Relaxed structures: MoNiAu2

One point defect at a time was put into MoNiAu2: Mo-on-Ni antisite; Mo vacancy; Ni-on-Au antisite (next to 8 Au and 4 Ni). The perfect cell has 32 atoms. Its lattice was held, and the atoms relaxed.

MoNiAu2 (P4mm), relaxed in r2SCAN:
{"group": "P4mm", "cell": {"a": 2.765, "c": 7.923}, "sites": [["Au", "1a", 0, 0, 0.5552], ["Au", "1b", 0.5, 0.5, 0.2674], ["Mo", "1a", 0, 0, 0.9997], ["Ni", "1b", 0.5, 0.5, 0.7915]]}

A neutral Mo-on-Ni antisite in MoNiAu2 (P4mm), 32-atom cell, relaxed in r2SCAN:
{"group": "I4mm", "cell": {"a": 7.822, "c": 15.846}, "sites": [["Au", "2a", 0, 0, 0.3635], ["Au", "2a", 0, 0, 0.8629], ["Au", "4b", 0, 0.5, 0.3686], ["Au", "8c", 0.2494, 0.2494, 0.3661], ["Au", "8d", 0, 0.2495, 0.7221], ["Au", "8d", 0, 0.2558, 0.2259], ["Mo", "2a", 0, 0, 0.1061], ["Mo", "8d", 0, 0.2379, 0.4999], ["Mo", "8d", 0, 0.2422, 0.998], ["Ni", "2a", 0, 0, 0.6071], ["Ni", "4b", 0, 0.5, 0.1003], ["Ni", "8c", 0.2464, 0.2464, 0.6048]]}

A neutral Mo-on-Ni antisite in MoNiAu2 (P4mm), 32-atom cell, relaxed in PBEsol:
{"group": "I4mm", "cell": {"a": 7.786, "c": 15.642}, "sites": [["Au", "2a", 0, 0, 0.3646], ["Au", "2a", 0, 0, 0.8631], ["Au", "4b", 0, 0.5, 0.3673], ["Au", "8c", 0.2495, 0.2495, 0.3658], ["Au", "8d", 0, 0.2493, 0.7225], ["Au", "8d", 0, 0.2553, 0.2266], ["Mo", "2a", 0, 0, 0.1066], ["Mo", "8d", 0, 0.2411, 0.4996], ["Mo", "8d", 0, 0.2452, 0.9972], ["Ni", "2a", 0, 0, 0.6063], ["Ni", "4b", 0, 0.5, 0.1016], ["Ni", "8c", 0.2478, 0.2478, 0.6049]]}

A neutral Mo vacancy in MoNiAu2 (P4mm), 32-atom cell, relaxed in r2SCAN:
{"group": "I4mm", "cell": {"a": 7.822, "c": 15.846}, "sites": [["Au", "2a", 0, 0, 0.2238], ["Au", "2a", 0, 0, 0.7287], ["Au", "4b", 0, 0.5, 0.2144], ["Au", "8c", 0.25, 0.25, 0.2221], ["Au", "8d", 0, 0.2465, 0.8714], ["Au", "8d", 0, 0.2539, 0.3653], ["Mo", "2a", 0, 0, 0.4943], ["Mo", "4b", 0, 0.5, 0.0026], ["Mo", "8c", 0.2469, 0.2469, 0.5027], ["Ni", "8d", 0, 0.2362, 0.1005], ["Ni", "8d", 0, 0.2417, 0.6041]]}

A neutral Mo vacancy in MoNiAu2 (P4mm), 32-atom cell, relaxed in PBEsol:
{"group": "I4mm", "cell": {"a": 7.786, "c": 15.642}, "sites": [["Au", "2a", 0, 0, 0.2248], ["Au", "2a", 0, 0, 0.7285], ["Au", "4b", 0, 0.5, 0.2164], ["Au", "8c", 0.25, 0.25, 0.723], ["Au", "8d", 0, 0.2466, 0.8702], ["Au", "8d", 0, 0.2537, 0.3651], ["Mo", "2a", 0, 0, 0.4943], ["Mo", "4b", 0, 0.5, 0.0013], ["Mo", "8c", 0.2477, 0.2477, 0.5019], ["Ni", "8d", 0, 0.2368, 0.101], ["Ni", "8d", 0, 0.2427, 0.6044]]}

A neutral Ni-on-Au antisite (next to 8 Au and 4 Ni) in MoNiAu2 (P4mm), 32-atom cell, relaxed in r2SCAN:
{"group": "I4mm", "cell": {"a": 7.822, "c": 15.846}, "sites": [["Au", "2a", 0, 0, 0.724], ["Au", "4b", 0, 0.5, 0.22], ["Au", "8c", 0.2413, 0.2413, 0.223], ["Au", "8d", 0, 0.2482, 0.3648], ["Au", "8d", 0, 0.2513, 0.8657], ["Mo", "2a", 0, 0, 0.4993], ["Mo", "2a", 0, 0, 0.998], ["Mo", "4b", 0, 0.5, 0.0026], ["Mo", "8c", 0.2495, 0.2495, 0.5001], ["Ni", "2a", 0, 0, 0.2214], ["Ni", "8d", 0, 0.2403, 0.1052], ["Ni", "8d", 0, 0.2474, 0.6054]]}

A neutral Ni-on-Au antisite (next to 8 Au and 4 Ni) in MoNiAu2 (P4mm), 32-atom cell, relaxed in PBEsol:
{"group": "I4mm", "cell": {"a": 7.786, "c": 15.642}, "sites": [["Au", "2a", 0, 0, 0.7247], ["Au", "4b", 0, 0.5, 0.2209], ["Au", "8c", 0.2421, 0.2421, 0.2236], ["Au", "8d", 0, 0.2481, 0.3645], ["Au", "8d", 0, 0.2513, 0.8652], ["Mo", "2a", 0, 0, 0.4988], ["Mo", "2a", 0, 0, 0.9974], ["Mo", "4b", 0, 0.5, 0.0016], ["Mo", "8c", 0.2497, 0.2497, 0.4995], ["Ni", "2a", 0, 0, 0.2236], ["Ni", "8d", 0, 0.2407, 0.1055], ["Ni", "8d", 0, 0.2475, 0.6056]]}
